Relaxed structures: Pt2In3Ga

A uniaxial stress strained Pt2In3Ga along [100]. Positive strain is tensile. Indices refer to the conventional cell of the ordered crystal (P-4m2). On the cubic axes of the simpler crystal in which Ga and In aren't told apart, [100] is of the type <110>. The atoms and the rest of the lattice relaxed, so that the only stress is the imposed one.

Pt2In3Ga (P-4m2), -2% uniaxial strain along [100], relaxed in PBE (GPAW):
{"group": "Pmm2", "cell": {"a": 4.398, "b": 4.527, "c": 6.434}, "sites": [["Ga", "1a", 0, 0, 0.0028], ["In", "1a", 0, 0, 0.4952], ["In", "1d", 0.5, 0.5, 0.504], ["In", "1d", 0.5, 0.5, 0.996], ["Pt", "1b", 0, 0.5, 0.2386], ["Pt", "1c", 0.5, 0, 0.7634]]}

Pt2In3Ga (P-4m2), -1% uniaxial strain along [100], relaxed in PBE (GPAW):
{"group": "Pmm2", "cell": {"a": 4.443, "b": 4.507, "c": 6.415}, "sites": [["Ga", "1a", 0, 0, 0.0014], ["In", "1a", 0, 0, 0.4977], ["In", "1d", 0.5, 0.5, 0.5019], ["In", "1d", 0.5, 0.5, 0.998], ["Pt", "1b", 0, 0.5, 0.238], ["Pt", "1c", 0.5, 0, 0.763]]}

Pt2In3Ga (P-4m2), +1% uniaxial strain along [100], relaxed in PBE (GPAW):
{"group": "Pmm2", "cell": {"a": 4.471, "b": 4.533, "c": 6.366}, "sites": [["Ga", "1a", 0, 0, 0.0013], ["In", "1a", 0, 0, 0.4977], ["In", "1d", 0.5, 0.5, 0.5019], ["In", "1d", 0.5, 0.5, 0.9981], ["Pt", "1b", 0, 0.5, 0.2379], ["Pt", "1c", 0.5, 0, 0.7631]]}

Pt2In3Ga (P-4m2), +2% uniaxial strain along [100], relaxed in PBE (GPAW):
{"group": "Pmm2", "cell": {"a": 4.456, "b": 4.578, "c": 6.335}, "sites": [["Ga", "1a", 0, 0, 0.0025], ["In", "1a", 0, 0, 0.4955], ["In", "1d", 0.5, 0.5, 0.5036], ["In", "1d", 0.5, 0.5, 0.9962], ["Pt", "1b", 0, 0.5, 0.2384], ["Pt", "1c", 0.5, 0, 0.7637]]}

Pt2In3Ga (P-4m2), +2% uniaxial strain along [100], other dimensions held, relaxed in PBE (GPAW):
{"group": "Pmm2", "cell": {"a": 4.488, "b": 4.578, "c": 6.393}, "sites": [["Ga", "1a", 0, 0, 0.0016], ["In", "1a", 0, 0, 0.4968], ["In", "1d", 0.5, 0.5, 0.5026], ["In", "1d", 0.5, 0.5, 0.9974], ["Pt", "1b", 0, 0.5, 0.2382], ["Pt", "1c", 0.5, 0, 0.7634]]}
